Relaxed structures: MoNi5

In MoNi5, one Mo atom in 4 was replaced by Ti, Fe or Re. All runs used one cell of 24 atoms, in which the atoms and the lattice relaxed.

MoNi5 (F-43m), relaxed in PBEsol (our DFT code):
{"group": "F-43m", "cell": {"a": 6.453}, "sites": [["Mo", "4a", 0, 0, 0], ["Ni", "4c", 0.25, 0.25, 0.25], ["Ni", "16e", 0.1249, 0.1249, 0.6249]]}

MoNi5 (F-43m), relaxed in vdW-DF3-opt1 (Quantum ESPRESSO):
{"group": "F-43m", "cell": {"a": 6.463}, "sites": [["Mo", "4a", 0, 0, 0], ["Ni", "4c", 0.25, 0.25, 0.25], ["Ni", "16e", 0.1249, 0.1249, 0.6249]]}

Ti substituting for Mo in MoNi5 (F-43m), 1 in 4, relaxed in PBEsol (our DFT code):
{"group": "P-43m", "cell": {"a": 6.457}, "sites": [["Mo", "3c", 0, 0.5, 0.5], ["Ni", "4e", 0.2536, 0.2536, 0.2536], ["Ni", "4e", 0.3752, 0.3752, 0.6248], ["Ni", "12i", 0.125, 0.125, 0.6242], ["Ti", "1a", 0, 0, 0]]}

Ti substituting for Mo in MoNi5 (F-43m), 1 in 4, relaxed in r2SCAN (VASP):
{"group": "P-43m", "cell": {"a": 6.475}, "sites": [["Mo", "3c", 0, 0.5, 0.5], ["Ni", "4e", 0.2535, 0.2535, 0.2535], ["Ni", "4e", 0.3752, 0.3752, 0.6248], ["Ni", "12i", 0.125, 0.125, 0.6242], ["Ti", "1a", 0, 0, 0]]}

Fe substituting for Mo in MoNi5 (F-43m), 1 in 4, spin-polarized, relaxed in PBEsol (our DFT code):
{"group": "P-43m", "cell": {"a": 6.448}, "sites": [["Fe", "1a", 0, 0, 0], ["Mo", "3c", 0, 0.5, 0.5], ["Ni", "4e", 0.2544, 0.2544, 0.2544], ["Ni", "4e", 0.375, 0.375, 0.625], ["Ni", "12i", 0.1245, 0.1245, 0.625]]}

Fe substituting for Mo in MoNi5 (F-43m), 1 in 4, spin-polarized, relaxed in r2SCAN (VASP) (doubtful):
{"group": "P-43m", "cell": {"a": 6.473}, "sites": [["Fe", "1a", 0, 0, 0], ["Mo", "3c", 0, 0.5, 0.5], ["Ni", "4e", 0.2554, 0.2554, 0.2554], ["Ni", "4e", 0.3751, 0.3751, 0.6249], ["Ni", "12i", 0.1241, 0.1241, 0.6253]]}

Re substituting for Mo in MoNi5 (F-43m), 1 in 4, relaxed in PBEsol (our DFT code):
{"group": "P-43m", "cell": {"a": 6.446}, "sites": [["Mo", "3c", 0, 0.5, 0.5], ["Ni", "4e", 0.2483, 0.2483, 0.2483], ["Ni", "4e", 0.375, 0.375, 0.625], ["Ni", "12i", 0.1243, 0.1243, 0.626], ["Re", "1a", 0, 0, 0]]}

Re substituting for Mo in MoNi5 (F-43m), 1 in 4, relaxed in vdW-DF3-opt1 (Quantum ESPRESSO):
{"group": "P-43m", "cell": {"a": 6.456}, "sites": [["Mo", "3c", 0, 0.5, 0.5], ["Ni", "4e", 0.2483, 0.2483, 0.2483], ["Ni", "4e", 0.3751, 0.3751, 0.6249], ["Ni", "12i", 0.1244, 0.1244, 0.6259], ["Re", "1a", 0, 0, 0]]}

Re substituting for Mo in MoNi5 (F-43m), 1 in 4, relaxed in r2SCAN (VASP):
{"group": "P-43m", "cell": {"a": 6.463}, "sites": [["Mo", "3c", 0, 0.5, 0.5], ["Ni", "4e", 0.2482, 0.2482, 0.2482], ["Ni", "4e", 0.3751, 0.3751, 0.6249], ["Ni", "12i", 0.1243, 0.1243, 0.626], ["Re", "1a", 0, 0, 0]]}
